Relaxed structures: In4GaB2As7

In In4GaB2As7, every As atom was replaced by N, P or Sb. Each began in the structure of In4GaB2As7, and the atoms and the lattice relaxed within its symmetry.

In4GaB2As7 (Imm2), relaxed in PBEsol (VASP):
{"group": "Imm2", "cell": {"a": 3.95, "b": 28.26, "c": 5.653}, "sites": [["As", "2b", 0, 0.5, 0.9857], ["As", "4d", 0, 0.0627, 0.0655], ["As", "4d", 0, 0.2141, 0.9574], ["As", "4d", 0, 0.3782, 0.9655], ["B", "4d", 0, 0.4398, 0.7648], ["Ga", "2a", 0, 0, 0.7584], ["In", "4d", 0, 0.1315, 0.757], ["In", "4d", 0, 0.2965, 0.7428]]}

In4GaB2N7 (Imm2), unstable to distortion according to a learned potential, relaxed in PBEsol (VASP):
{"group": "Imm2", "cell": {"a": 3.17, "b": 22.912, "c": 4.483}, "sites": [["B", "4d", 0, 0.4411, 0.2235], ["Ga", "2a", 0, 0, 0.2372], ["In", "4d", 0, 0.127, 0.2433], ["In", "4d", 0, 0.2957, 0.2443], ["N", "2b", 0, 0.5, 0.0297], ["N", "4d", 0, 0.0596, 0.9244], ["N", "4d", 0, 0.2113, 0.053], ["N", "4d", 0, 0.3832, 0.0529]]}

In4GaB2P7 (Imm2), relaxed in PBEsol (VASP):
{"group": "Imm2", "cell": {"a": 3.784, "b": 27.154, "c": 5.429}, "sites": [["B", "4d", 0, 0.4402, 0.7662], ["Ga", "2a", 0, 0, 0.7578], ["In", "4d", 0, 0.1306, 0.7566], ["In", "4d", 0, 0.2964, 0.7454], ["P", "2b", 0, 0.5, 0.9821], ["P", "4d", 0, 0.0621, 0.0683], ["P", "4d", 0, 0.2134, 0.9564], ["P", "4d", 0, 0.3792, 0.9621]]}

In4GaB2Sb7 (Imm2), relaxed in PBEsol (VASP):
{"group": "Imm2", "cell": {"a": 4.27, "b": 30.401, "c": 6.067}, "sites": [["B", "4d", 0, 0.4394, 0.7596], ["Ga", "2a", 0, 0, 0.7557], ["In", "4d", 0, 0.1329, 0.7575], ["In", "4d", 0, 0.2966, 0.7432], ["Sb", "2b", 0, 0.5, 0.9882], ["Sb", "4d", 0, 0.0633, 0.0609], ["Sb", "4d", 0, 0.2149, 0.9616], ["Sb", "4d", 0, 0.377, 0.9702]]}

In4GaB2P7 (Imm2), held on the lattice of In4GaB2As7, relaxed in r2SCAN (VASP):
{"group": "Imm2", "cell": {"a": 3.979, "b": 28.336, "c": 5.67}, "sites": [["B", "4d", 0, 0.4396, 0.2234], ["Ga", "2a", 0, 0, 0.2346], ["In", "4d", 0, 0.1297, 0.2489], ["In", "4d", 0, 0.2948, 0.2644], ["P", "2b", 0, 0.5, 0.0167], ["P", "4d", 0, 0.0625, 0.9349], ["P", "4d", 0, 0.2122, 0.0412], ["P", "4d", 0, 0.3785, 0.0365]]}

In4GaB2P7 (Imm2), held on the lattice of In4GaB2As7, relaxed in PBEsol (VASP):
{"group": "Imm2", "cell": {"a": 3.95, "b": 28.26, "c": 5.653}, "sites": [["B", "4d", 0, 0.4398, 0.2256], ["Ga", "2a", 0, 0, 0.2363], ["In", "4d", 0, 0.1296, 0.2476], ["In", "4d", 0, 0.2952, 0.2634], ["P", "2b", 0, 0.5, 0.0181], ["P", "4d", 0, 0.0623, 0.932], ["P", "4d", 0, 0.2123, 0.0422], ["P", "4d", 0, 0.3789, 0.0371]]}
